Computed properties of CrFeCo4Ge2 (R-3m)

This crystal was derived from CrFeRh4Ge2 (R-3m; itself made from MnRh2Ge by substitution) by replacing Rh by Co.

VASP relaxed the cell in PBEsol, with PBE PAW potentials (Cr_pv, Fe, Co, Ge_d), a 500 eV cutoff, Gaussian smearing of 0.1 eV. A copy was also relaxed with the machine-learned potential PET-OMat-S.

Computing times, on virtual CPUs of a shared server
Method | k-points | One run
PBEsol (VASP) | 10×10×10 | 3.3 min on 6 CPUs
PET-OMat-S | n/a | under 1 s on 1 CPU
One run is the wall time to compute the 8-atom cell from scratch, at fixed geometry with those k-points, plus any analysis of its bands, orbitals and charges, which differs between methods.

The density of states is a broadened average over interpolated bands, and can be 20% or more from the value at the Fermi level itself. The orbitals' densities at the program's own Fermi level add up to more than the PBEsol density of states. Two such values in three are over 10% too low, and some by half. The spins were started parallel, and another order may lie lower.

The crystal is trigonal (R-3m). Its primitive cell in fractional coordinates:
a, b, c = 4.006, 4.006, 6.929 Å; α, β, γ = 90°, 106.8°, 120°
Cr 0 0.5 0.5
Fe 0 0 0
Ge 0.4953 0.2477 0.743
Ge 0.5047 0.7523 0.257
Co 0.2543 0.6271 0.8814
Co 0.7457 0.3729 0.1186
Co 0.2461 0.123 0.3691
Co 0.7539 0.877 0.6309

At 0 K, PET-OMat-S finds no imaginary vibration in a supercell of 32 atoms.

Property | PBEsol | PET-OMat-S
Formation energy (eV/atom) | −0.176 | −0.136
Spin moment per atom (μB) | 1.24 | n/a
Volume per atom (Å³) | 11.35 | 11.86
Bulk modulus (GPa) | n/a | 182
Density of states at E_F (states/eV per atom) | 0.53 | n/a

It has no band gap in PBEsol, and the states at the Fermi level are mainly Co d, Cr d and Fe d.